Relaxed structures: Mg3Zn2O5

Hydrostatic pressure was applied to Mg3Zn2O5. The atoms and the lattice relaxed at each pressure.

Mg3Zn2O5 (Immm), relaxed in SCAN+rVV10 (VASP):
{"group": "Immm", "cell": {"a": 2.983, "b": 4.208, "c": 14.888}, "sites": [["Mg", "2a", 0, 0, 0], ["Mg", "4i", 0, 0, 0.4006], ["O", "2d", 0, 0.5, 0], ["O", "4j", 0, 0.5, 0.1975], ["O", "4j", 0, 0.5, 0.4026], ["Zn", "4i", 0, 0, 0.1994]]}

Mg3Zn2O5 (Immm), at 2 GPa, relaxed in r2SCAN (VASP):
{"group": "Immm", "cell": {"a": 2.984, "b": 4.21, "c": 14.896}, "sites": [["Mg", "2a", 0, 0, 0], ["Mg", "4i", 0, 0, 0.4007], ["O", "2d", 0, 0.5, 0], ["O", "4j", 0, 0.5, 0.1973], ["O", "4j", 0, 0.5, 0.4027], ["Zn", "4i", 0, 0, 0.1994]]}

Mg3Zn2O5 (Immm), at 2 GPa, relaxed in PBEsol (VASP):
{"group": "Immm", "cell": {"a": 2.99, "b": 4.218, "c": 14.901}, "sites": [["Mg", "2a", 0, 0, 0], ["Mg", "4i", 0, 0, 0.4003], ["O", "2d", 0, 0.5, 0], ["O", "4j", 0, 0.5, 0.1979], ["O", "4j", 0, 0.5, 0.4024], ["Zn", "4i", 0, 0, 0.1996]]}

Mg3Zn2O5 (Immm), at 4 GPa, relaxed in r2SCAN (VASP):
{"group": "Immm", "cell": {"a": 2.974, "b": 4.195, "c": 14.844}, "sites": [["Mg", "2a", 0, 0, 0], ["Mg", "4i", 0, 0, 0.4007], ["O", "2d", 0, 0.5, 0], ["O", "4j", 0, 0.5, 0.1973], ["O", "4j", 0, 0.5, 0.4028], ["Zn", "4i", 0, 0, 0.1994]]}

Mg3Zn2O5 (Immm), at 4 GPa, relaxed in PBEsol (VASP):
{"group": "Immm", "cell": {"a": 2.979, "b": 4.203, "c": 14.846}, "sites": [["Mg", "2a", 0, 0, 0], ["Mg", "4i", 0, 0, 0.4003], ["O", "2d", 0, 0.5, 0], ["O", "4j", 0, 0.5, 0.1978], ["O", "4j", 0, 0.5, 0.4024], ["Zn", "4i", 0, 0, 0.1996]]}

Mg3Zn2O5 (Immm), at 6 GPa, relaxed in r2SCAN (VASP):
{"group": "Immm", "cell": {"a": 2.964, "b": 4.182, "c": 14.794}, "sites": [["Mg", "2a", 0, 0, 0], ["Mg", "4i", 0, 0, 0.4008], ["O", "2d", 0, 0.5, 0], ["O", "4j", 0, 0.5, 0.1972], ["O", "4j", 0, 0.5, 0.4028], ["Zn", "4i", 0, 0, 0.1995]]}

Mg3Zn2O5 (Immm), at 6 GPa, relaxed in PBEsol (VASP):
{"group": "Immm", "cell": {"a": 2.969, "b": 4.188, "c": 14.795}, "sites": [["Mg", "2a", 0, 0, 0], ["Mg", "4i", 0, 0, 0.4004], ["O", "2d", 0, 0.5, 0], ["O", "4j", 0, 0.5, 0.1977], ["O", "4j", 0, 0.5, 0.4025], ["Zn", "4i", 0, 0, 0.1996]]}

Mg3Zn2O5 (Immm), at 6 GPa, relaxed in SCAN+rVV10 (VASP):
{"group": "Immm", "cell": {"a": 2.954, "b": 4.163, "c": 14.745}, "sites": [["Mg", "2a", 0, 0, 0], ["Mg", "4i", 0, 0, 0.4007], ["O", "2d", 0, 0.5, 0], ["O", "4j", 0, 0.5, 0.1973], ["O", "4j", 0, 0.5, 0.4029], ["Zn", "4i", 0, 0, 0.1992]]}
